Computed properties of Ba2Si (Fm-3m)

This crystal was built from Ca2Si (Fm-3m) by replacing Ca by Ba.

How was it computed?
Structure relaxed by r2SCAN in the program GPAW. Also run on that structure: the hybrid HSE06 (VASP) and all-electron PBEsol+SOC (FLEUR). Relaxed separately: the machine-learned potential SevenNet-l3i5.

Computing times, on virtual CPUs of a shared server
Method | k-points | One run
r2SCAN (GPAW) | 7×7×7 | 76 s on 2 CPUs
r2SCAN (VASP) | 7×7×7 | not given
PBEsol+SOC (FLEUR) | 7×7×7 | not given
r2SCAN+D3(BJ) (VASP) | 7×7×7 | not given
HSE06 (VASP) | 4×4×4 | not given
SevenNet-l3i5 | n/a | under 1 s on 1 CPU
One run is the wall time to compute the 3-atom cell from scratch, at fixed geometry with those k-points, plus any analysis of its bands, orbitals and charges, which differs between methods.

Where are the atoms?
The crystal is cubic (Fm-3m). Its primitive cell in extended XYZ format, in Å:
3
Lattice="0 4.0113 4.0113 4.0113 0 4.0113 4.0113 4.0113 0" pbc="T T T"
Si 0 0 0
Ba 6.017 6.017 6.017
Ba 2.006 2.006 2.006

What is known of its stability?
At 0 K, r2SCAN finds no imaginary vibration at the zone centre, though SevenNet-l3i5 finds it unstable, with imaginary vibration in a supercell of 24 atoms (down to 41i cm⁻¹).

What does the calculation predict?
Property | Method and value
Band gap (eV) | r2SCAN gives 0.18, HSE06 gives 0.39, PBEsol+SOC gives 0.00
Formation energy (eV/atom) | r2SCAN gives −0.401, SevenNet-l3i5 gives −0.298
Volume per atom (Å³) | r2SCAN gives 43.03, SevenNet-l3i5 gives 43.88
Bulk modulus (GPa) | r2SCAN gives 23, SevenNet-l3i5 gives 24
Shear modulus (GPa) | r2SCAN gives 12, SevenNet-l3i5 gives 9
Debye temperature from elasticity (K) | r2SCAN gives 165, SevenNet-l3i5 gives 142

The r2SCAN gap is so narrow that the bands may be crossed or inverted.

What has been measured?
A sample of this composition has been made, with a cell that fits Pnma (quoted by Freccero et al., 2023).